Relaxed structures: InAl

In InAl, every Al atom was replaced by Si or Ga. Each began in the structure of InAl, and the atoms and the lattice relaxed within its symmetry.

InAl (Cmcm), relaxed in r2SCAN (VASP):
{"group": "Cmcm", "cell": {"a": 3.049, "b": 18.19, "c": 3.06}, "sites": [["Al", "4c", 0, 0.2992, 0.75], ["In", "4c", 0, 0.0785, 0.75]]}

InAl (Cmcm), relaxed in PBEsol (VASP):
{"group": "Cmcm", "cell": {"a": 3.043, "b": 18.127, "c": 3.062}, "sites": [["Al", "4c", 0, 0.2999, 0.75], ["In", "4c", 0, 0.0773, 0.75]]}

InAl (Cmcm), relaxed in GAM (VASP):
{"group": "Cmcm", "cell": {"a": 3.018, "b": 18.158, "c": 3.048}, "sites": [["Al", "4c", 0, 0.2986, 0.75], ["In", "4c", 0, 0.0801, 0.75]]}

InSi (Cmcm), unstable to distortion according to a learned potential, relaxed in r2SCAN (VASP):
{"group": "Cmcm", "cell": {"a": 3.331, "b": 15.316, "c": 3.396}, "sites": [["In", "4c", 0, 0.0883, 0.75], ["Si", "4c", 0, 0.2786, 0.75]]}

InSi (Cmcm), unstable to distortion according to a learned potential, relaxed in PBEsol (VASP):
{"group": "Cmcm", "cell": {"a": 3.308, "b": 15.149, "c": 3.357}, "sites": [["In", "4c", 0, 0.0878, 0.75], ["Si", "4c", 0, 0.2811, 0.75]]}

InSi (Cmcm), unstable to distortion according to a learned potential, relaxed in GAM (VASP):
{"group": "Cmcm", "cell": {"a": 3.194, "b": 15.466, "c": 3.218}, "sites": [["In", "4c", 0, 0.0986, 0.75], ["Si", "4c", 0, 0.2823, 0.75]]}

InGa (Cmcm), relaxed in r2SCAN (VASP):
{"group": "Cmcm", "cell": {"a": 3.101, "b": 16.686, "c": 3.462}, "sites": [["Ga", "4c", 0, 0.2988, 0.75], ["In", "4c", 0, 0.0784, 0.75]]}

InGa (Cmcm), relaxed in PBEsol (VASP):
{"group": "Cmcm", "cell": {"a": 3.087, "b": 16.737, "c": 3.396}, "sites": [["Ga", "4c", 0, 0.2997, 0.75], ["In", "4c", 0, 0.0778, 0.75]]}

InGa (Cmcm), relaxed in GAM (VASP) (doubtful: it relaxed to a cell whose proportions differ from the given one's by over 8%):
{"group": "Cmcm", "cell": {"a": 3.15, "b": 17.601, "c": 3.356}, "sites": [["Ga", "4c", 0, 0.2991, 0.75], ["In", "4c", 0, 0.0795, 0.75]]}

InGa (Cmcm), held on the lattice of InAl, relaxed in r2SCAN (VASP):
{"group": "Cmcm", "cell": {"a": 3.048, "b": 18.187, "c": 3.062}, "sites": [["Ga", "4c", 0, 0.3004, 0.75], ["In", "4c", 0, 0.0769, 0.75]]}

InGa (Cmcm), held on the lattice of InAl, relaxed in PBEsol (VASP):
{"group": "Cmcm", "cell": {"a": 3.042, "b": 18.126, "c": 3.063}, "sites": [["Ga", "4c", 0, 0.3008, 0.75], ["In", "4c", 0, 0.0765, 0.75]]}

InGa (Cmcm), held on the lattice of InAl, relaxed in GAM (VASP):
{"group": "Cmcm", "cell": {"a": 3.019, "b": 18.154, "c": 3.048}, "sites": [["Ga", "4c", 0, 0.3014, 0.75], ["In", "4c", 0, 0.0768, 0.75]]}
